Relaxed structures: Zr6FeGa2

In Zr6FeGa2, a fraction x of the Ga atoms was replaced by Sn. Every composition used one cell of 9 atoms with 2 of these sites, and the atoms and the lattice relaxed.

Zr6FeGa2 (P-62m), relaxed in r2SCAN (VASP):
{"group": "P-62m", "cell": {"a": 7.821, "c": 3.358}, "sites": [["Fe", "1a", 0, 0, 0], ["Ga", "2d", "1/3", "2/3", 0.5], ["Zr", "3f", 0, 0.403, 0], ["Zr", "3g", 0, 0.7527, 0.5]]}

Zr6FeGa2 (P-62m), relaxed in PBEsol (GPAW):
{"group": "P-62m", "cell": {"a": 7.749, "c": 3.309}, "sites": [["Fe", "1a", 0, 0, 0], ["Ga", "2d", "1/3", "2/3", 0.5], ["Zr", "3f", 0, 0.4021, 0], ["Zr", "3g", 0, 0.7508, 0.5]]}

Zr6FeGa2 (P-62m), relaxed in GAM (VASP):
{"group": "P-62m", "cell": {"a": 7.877, "c": 3.356}, "sites": [["Fe", "1a", 0, 0, 0], ["Ga", "2d", "1/3", "2/3", 0.5], ["Zr", "3f", 0, 0.3979, 0], ["Zr", "3g", 0, 0.7472, 0.5]]}

Zr6FeGaSn (P-6), relaxed in PBEsol (GPAW):
{"group": "P-6", "cell": {"a": 7.857, "c": 3.348}, "sites": [["Fe", "1a", 0, 0, 0], ["Ga", "1f", "2/3", "1/3", 0.5], ["Sn", "1d", "1/3", "2/3", 0.5], ["Zr", "3j", 0.4053, 0.0137, 0], ["Zr", "3k", 0.2457, 0.2441, 0.5]]}

Zr6FeGaSn (P-6), relaxed in GAM (VASP):
{"group": "P-6", "cell": {"a": 7.989, "c": 3.381}, "sites": [["Fe", "1a", 0, 0, 0], ["Ga", "1f", "2/3", "1/3", 0.5], ["Sn", "1d", "1/3", "2/3", 0.5], ["Zr", "3j", 0.4013, 0.0127, 0], ["Zr", "3k", 0.2493, 0.2486, 0.5]]}

Zr6FeSn2 (P-62m), relaxed in GAM (VASP):
{"group": "P-62m", "cell": {"a": 8.093, "c": 3.408}, "sites": [["Fe", "1a", 0, 0, 0], ["Sn", "2d", "1/3", "2/3", 0.5], ["Zr", "3f", 0, 0.39, 0], ["Zr", "3g", 0, 0.7539, 0.5]]}
